Relaxed structures: GaAl5N6

In GaAl5N6, a fraction x of the Ga atoms was replaced by B. Every composition used one cell of 24 atoms with 2 of these sites, and the atoms and the lattice relaxed.

BAl5N6 (P1), relaxed in PBE (VASP):
24
Lattice="1.3644 -5.4867 1.729 0.0002 -0.1865 6.2567 -7.1248 -0.1326 3.1282" pbc="T T T"
N -0.839 -0.16 1.65
N -0.029 -2.672 3.135
N -2.991 -2.032 3.185
Al -1.239 -1.259 3.182
Al -4.308 -0.638 3.206
Al -0.86 -4.32 3.269
N -4.861 -4.024 4.409
Al -3.221 -3.186 4.715
Al -6.121 -2.659 4.692
N -1.909 -4.56 4.83
N -5.398 -0.86 4.779
N -0.839 -0.253 4.779
N -0.029 -2.766 6.263
N -2.991 -2.125 6.313
Al -1.239 -1.352 6.311
Al -4.308 -0.731 6.335
Al -0.86 -4.413 6.397
B -5.15 -5.304 6.781
N -4.861 -4.118 7.538
Al -3.221 -3.279 7.843
Al -6.121 -2.752 7.821
N -5.398 -0.953 7.908
N -1.908 -4.654 7.958
B -5.15 -5.397 9.909
